Relaxed structures: In5AlP4As2

Biaxial strain was applied to In5AlP4As2 in the (0001) plane. Positive strain is tensile. Indices refer to the conventional cell of the ordered crystal (P3m1). The atoms and the rest of the lattice relaxed, so that the only stress is the imposed one.

In5AlP4As2 (P3m1), -1% biaxial strain in the (0001) plane, relaxed in r2SCAN (VASP):
{"group": "P3m1", "cell": {"a": 4.121, "c": 20.642}, "sites": [["Al", "1a", 0, 0, 0.8287], ["As", "1c", "2/3", "1/3", 0.2097], ["As", "1c", "2/3", "1/3", 0.8661], ["In", "1a", 0, 0, 0.1611], ["In", "1a", 0, 0, 0.5039], ["In", "1c", "2/3", "1/3", 0.3373], ["In", "1c", "2/3", "1/3", 0.6706], ["In", "1c", "2/3", "1/3", 0.9945], ["P", "1a", 0, 0, 0.0375], ["P", "1a", 0, 0, 0.38], ["P", "1a", 0, 0, 0.7139], ["P", "1c", "2/3", "1/3", 0.5468]]}

In5AlP4As2 (P3m1), -1% biaxial strain in the (0001) plane, relaxed in PBEsol (Quantum ESPRESSO):
{"group": "P3m1", "cell": {"a": 4.105, "c": 20.553}, "sites": [["Al", "1a", 0, 0, 0.8287], ["As", "1c", "2/3", "1/3", 0.2099], ["As", "1c", "2/3", "1/3", 0.8663], ["In", "1a", 0, 0, 0.161], ["In", "1a", 0, 0, 0.5039], ["In", "1c", "2/3", "1/3", 0.3375], ["In", "1c", "2/3", "1/3", 0.6703], ["In", "1c", "2/3", "1/3", 0.9946], ["P", "1a", 0, 0, 0.0375], ["P", "1a", 0, 0, 0.3802], ["P", "1a", 0, 0, 0.7134], ["P", "1c", "2/3", "1/3", 0.5467]]}

In5AlP4As2 (P3m1), -2% biaxial strain in the (0001) plane, relaxed in r2SCAN (VASP):
{"group": "P3m1", "cell": {"a": 4.08, "c": 20.75}, "sites": [["Al", "1a", 0, 0, 0.8285], ["As", "1c", "2/3", "1/3", 0.2101], ["As", "1c", "2/3", "1/3", 0.8664], ["In", "1a", 0, 0, 0.1606], ["In", "1a", 0, 0, 0.5035], ["In", "1c", "2/3", "1/3", 0.3368], ["In", "1c", "2/3", "1/3", 0.6702], ["In", "1c", "2/3", "1/3", 0.9939], ["P", "1a", 0, 0, 0.0378], ["P", "1a", 0, 0, 0.3805], ["P", "1a", 0, 0, 0.7144], ["P", "1c", "2/3", "1/3", 0.5473]]}

In5AlP4As2 (P3m1), -2% biaxial strain in the (0001) plane, relaxed in PBEsol (Quantum ESPRESSO):
{"group": "P3m1", "cell": {"a": 4.063, "c": 20.671}, "sites": [["Al", "1a", 0, 0, 0.8284], ["As", "1c", "2/3", "1/3", 0.2103], ["As", "1c", "2/3", "1/3", 0.8667], ["In", "1a", 0, 0, 0.1604], ["In", "1a", 0, 0, 0.5035], ["In", "1c", "2/3", "1/3", 0.3371], ["In", "1c", "2/3", "1/3", 0.6699], ["In", "1c", "2/3", "1/3", 0.9941], ["P", "1a", 0, 0, 0.0379], ["P", "1a", 0, 0, 0.3807], ["P", "1a", 0, 0, 0.7139], ["P", "1c", "2/3", "1/3", 0.5472]]}

In5AlP4As2 (P3m1), -3% biaxial strain in the (0001) plane, relaxed in r2SCAN (VASP):
{"group": "P3m1", "cell": {"a": 4.038, "c": 20.863}, "sites": [["Al", "1a", 0, 0, 0.8283], ["As", "1c", "2/3", "1/3", 0.2106], ["As", "1c", "2/3", "1/3", 0.8668], ["In", "1a", 0, 0, 0.16], ["In", "1a", 0, 0, 0.503], ["In", "1c", "2/3", "1/3", 0.3363], ["In", "1c", "2/3", "1/3", 0.6698], ["In", "1c", "2/3", "1/3", 0.9933], ["P", "1a", 0, 0, 0.0382], ["P", "1a", 0, 0, 0.381], ["P", "1a", 0, 0, 0.7149], ["P", "1c", "2/3", "1/3", 0.5478]]}

In5AlP4As2 (P3m1), -3% biaxial strain in the (0001) plane, relaxed in PBEsol (Quantum ESPRESSO):
{"group": "P3m1", "cell": {"a": 4.022, "c": 20.793}, "sites": [["Al", "1a", 0, 0, 0.8281], ["As", "1c", "2/3", "1/3", 0.2108], ["As", "1c", "2/3", "1/3", 0.8671], ["In", "1a", 0, 0, 0.1598], ["In", "1a", 0, 0, 0.503], ["In", "1c", "2/3", "1/3", 0.3365], ["In", "1c", "2/3", "1/3", 0.6695], ["In", "1c", "2/3", "1/3", 0.9935], ["P", "1a", 0, 0, 0.0383], ["P", "1a", 0, 0, 0.3812], ["P", "1a", 0, 0, 0.7145], ["P", "1c", "2/3", "1/3", 0.5477]]}

In5AlP4As2 (P3m1), -3% biaxial strain in the (0001) plane, other dimensions held, relaxed in r2SCAN (VASP):
{"group": "P3m1", "cell": {"a": 4.038, "c": 20.538}, "sites": [["Al", "1a", 0, 0, 0.8287], ["As", "1c", "2/3", "1/3", 0.2103], ["As", "1c", "2/3", "1/3", 0.8664], ["In", "1a", 0, 0, 0.1603], ["In", "1a", 0, 0, 0.5034], ["In", "1c", "2/3", "1/3", 0.3367], ["In", "1c", "2/3", "1/3", 0.6702], ["In", "1c", "2/3", "1/3", 0.9937], ["P", "1a", 0, 0, 0.0378], ["P", "1a", 0, 0, 0.3806], ["P", "1a", 0, 0, 0.7146], ["P", "1c", "2/3", "1/3", 0.5474]]}

In5AlP4As2 (P3m1), -3% biaxial strain in the (0001) plane, other dimensions held, relaxed in PBEsol (Quantum ESPRESSO):
{"group": "P3m1", "cell": {"a": 4.022, "c": 20.435}, "sites": [["Al", "1a", 0, 0, 0.8286], ["As", "1c", "2/3", "1/3", 0.2105], ["As", "1c", "2/3", "1/3", 0.8666], ["In", "1a", 0, 0, 0.1602], ["In", "1a", 0, 0, 0.5034], ["In", "1c", "2/3", "1/3", 0.337], ["In", "1c", "2/3", "1/3", 0.6699], ["In", "1c", "2/3", "1/3", 0.9939], ["P", "1a", 0, 0, 0.0378], ["P", "1a", 0, 0, 0.3807], ["P", "1a", 0, 0, 0.7141], ["P", "1c", "2/3", "1/3", 0.5473]]}
